Relaxed structures: YIn2GaO6

A uniaxial stress strained YIn2GaO6 along [1-100]. Positive strain is tensile. The atoms and the rest of the lattice relaxed, so that the only stress is the imposed one.

YIn2GaO6 (R3), -2% uniaxial strain along [1-100], relaxed in PBE:
10
Lattice="3.1223 -0.0175 -4.8852 -1.5435 -2.7915 -4.8838 -1.5441 2.7576 -4.8643" pbc="T T T"
In 0.044 -0.038 -12.559
In 0.012 -0.026 -9.425
O -1.575 -1.209 -8.598
O 1.803 -0.871 -8.613
O -0.164 1.978 -8.612
O 0.253 -1.77 -6.085
O -1.581 0.643 -6.071
O 1.368 1.081 -6.074
Ga 0.024 -0.027 -5.151
Y -0.009 -0.018 -1.979

YIn2GaO6 (R3), -1% uniaxial strain along [1-100], relaxed in PBE:
10
Lattice="3.1484 -0.0089 -4.868 -1.5652 -2.7707 -4.8672 -1.5654 2.7532 -4.8573" pbc="T T T"
In 0.022 -0.019 -12.526
In 0.006 -0.014 -9.395
O -1.602 -1.186 -8.578
O 1.813 -0.85 -8.586
O -0.178 1.985 -8.586
O 0.25 -1.756 -6.064
O -1.605 0.649 -6.057
O 1.375 1.082 -6.059
Ga 0.012 -0.014 -5.141
Y -0.005 -0.009 -1.971

YIn2GaO6 (R3), +1% uniaxial strain along [1-100], relaxed in PBE:
10
Lattice="3.1995 0.0089 -4.8366 -1.6093 -2.7266 -4.8379 -1.6095 2.7447 -4.8481" pbc="T T T"
In -0.023 0.02 -12.469
In -0.007 0.014 -9.344
O -1.657 -1.139 -8.547
O 1.829 -0.81 -8.539
O -0.206 1.999 -8.539
O 0.243 -1.722 -6.027
O -1.655 0.663 -6.035
O 1.39 1.086 -6.032
Ga -0.013 0.014 -5.123
Y 0.004 0.01 -1.958

YIn2GaO6 (R3), +2% uniaxial strain along [1-100], relaxed in PBE:
10
Lattice="3.2242 0.0174 -4.8221 -1.6319 -2.704 -4.8254 -1.6328 2.7405 -4.8458" pbc="T T T"
In -0.048 0.039 -12.446
In -0.016 0.028 -9.323
O -1.686 -1.115 -8.534
O 1.835 -0.79 -8.519
O -0.22 2.005 -8.517
O 0.238 -1.705 -6.01
O -1.681 0.671 -6.026
O 1.397 1.088 -6.021
Ga -0.028 0.029 -5.117
Y 0.008 0.02 -1.953

YIn2GaO6 (R3), +2% uniaxial strain along [1-100], other dimensions held, relaxed in PBE:
10
Lattice="3.2377 0 -4.8519 -1.6189 -2.749 -4.8519 -1.6189 2.749 -4.8519" pbc="T T T"
In -0.008 -0.006 -12.502
In 0.006 -0.004 -9.368
O -1.663 -1.158 -8.568
O 1.856 -0.829 -8.557
O -0.197 1.988 -8.547
O 0.249 -1.743 -6.04
O -1.665 0.659 -6.041
O 1.42 1.078 -6.041
Ga -0.007 0.006 -5.142
Y 0.01 0.008 -1.971
